Crystal record: RhCu2Zn3 (P4/mmm)

RhCu2Zn3 was derived from RhNi2Zn3 (P4/mmm) by replacing Ni by Cu.

The DFT code relaxed the cell in r2SCAN, with the DFT code's soft PAW datasets, plane waves to 500 eV, Gaussian smearing of 0.1 eV. A copy was also relaxed with PBEsol.

Computing times, on virtual CPUs of a shared Intel Xeon server
Method | k-points | One run
r2SCAN | 13×13×5 | 45 s on 1 CPU
PBEsol | 13×13×5 | 50 s on 1 CPU
r2SCAN+rVV10 | 13×13×5 | 34 s on 1 CPU
HSE06 | 11×11×4 | 62 s on 6 CPUs
HISS | 11×11×4 | 79 s on 6 CPUs
One run is the wall time to compute the 6-atom cell from scratch, at fixed geometry with those k-points, plus any analysis of its bands, orbitals and charges, which differs between methods.

The plasma energy is the unscreened one, from the bands' slopes on the Fermi surface, which was sampled on a fine grid of its own, and not on the k-mesh. It is not the plasmon's energy, which is shifted by transitions between bands. Among metals that have been measured, Drude fits to optical data mostly come within 10% of such values for simple and noble metals. They are up to about 40% lower for transition metals and their compounds, and lower still for strongly correlated ones. The mean over directions is a root mean square. The resistivity is only the part that phonons cause in a perfect, ordered crystal, by the Boltzmann equation with harmonic phonons and no thermal expansion. In tests, half of 74 compounds measured 1.1 to 2 times r2SCAN's value, or 1.2 to 2.1 times PBEsol's, in part from their defects. A quarter measured more, carbides often several times as much, and a few about a third less than was computed. The mean over directions is the inverse of the mean conductivity, and is near a polycrystal's value.

The crystal is tetragonal (P4/mmm). Its primitive cell in fractional coordinates:
a, b, c = 2.936, 2.936, 8.881 Å; α, β, γ = 90°, 90°, 90°
Cu 0 0 0.3352
Cu 0 0 0.6648
Zn 0.5 0.5 0.5
Zn 0.5 0.5 0.1711
Zn 0.5 0.5 0.8289
Rh 0 0 0

At 0 K, r2SCAN finds no imaginary vibration in a supercell of 192 atoms.

Property | r2SCAN | PBEsol
Formation energy (eV/atom) | −0.230 | −0.206
Volume per atom (Å³) | 12.76 | 12.61
Resistivity from phonons at 300 K (mean over directions), in μΩ cm | 6.93 | 7.28
Drude plasma energy (mean over directions), in eV | 6.84 | 6.70

It has no band gap in r2SCAN. It has none in HSE06 or HISS either.